Relaxed structures: ScGaAl2O6

One point defect at a time was put into ScGaAl2O6: Ga vacancy; Al-on-Ga antisite. The perfect cell has 40 atoms. Its lattice was held, and the atoms relaxed.

A neutral Ga vacancy in ScGaAl2O6 (R3), 40-atom cell, spin-polarized, relaxed in PBEsol (VASP):
{"group": "R3", "cell": {"a": 9.974, "c": 13.354}, "sites": [["Al", "3a", 0, 0, 0.647], ["Al", "3a", 0, 0, 0.8532], ["Al", "9b", 0.0024, 0.5005, 0.6418], ["Al", "9b", 0.1598, 0.8262, 0.1865], ["Ga", "9b", 0.0021, 0.4957, 0.148], ["O", "9b", 0.0021, 0.3393, 0.2465], ["O", "9b", 0.0099, 0.8384, 0.583], ["O", "9b", 0.0237, 0.6778, 0.0885], ["O", "9b", 0.0388, 0.2146, 0.0815], ["O", "9b", 0.1476, 0.0091, 0.7528], ["O", "9b", 0.1603, 0.6695, 0.9173], ["O", "9b", 0.1614, 0.4741, 0.0826], ["O", "9b", 0.1702, 0.1628, 0.9197], ["Sc", "3a", 0, 0, 0.3264], ["Sc", "9b", 0.0007, 0.5038, 0.3606]]}

A neutral Al-on-Ga antisite in ScGaAl2O6 (R3), 40-atom cell, relaxed in PBEsol (VASP):
{"group": "R3", "cell": {"a": 9.974, "c": 13.354}, "sites": [["Al", "3a", 0, 0, 0.1507], ["Al", "3a", 0, 0, 0.6454], ["Al", "3a", 0, 0, 0.8513], ["Al", "9b", 0.0024, 0.5011, 0.8515], ["Al", "9b", 0.1662, 0.8323, 0.9788], ["Ga", "9b", 0.1664, 0.8328, 0.4807], ["O", "9b", 0.0061, 0.8341, 0.5812], ["O", "9b", 0.0068, 0.3359, 0.5818], ["O", "9b", 0.0284, 0.1784, 0.0854], ["O", "9b", 0.0292, 0.6851, 0.083], ["O", "9b", 0.1481, 0.0095, 0.7505], ["O", "9b", 0.1549, 0.4691, 0.0838], ["O", "9b", 0.1586, 0.155, 0.2465], ["O", "9b", 0.1642, 0.6712, 0.5809], ["Sc", "3a", 0, 0, 0.3612], ["Sc", "9b", 0.1667, 0.3361, 0.693]]}
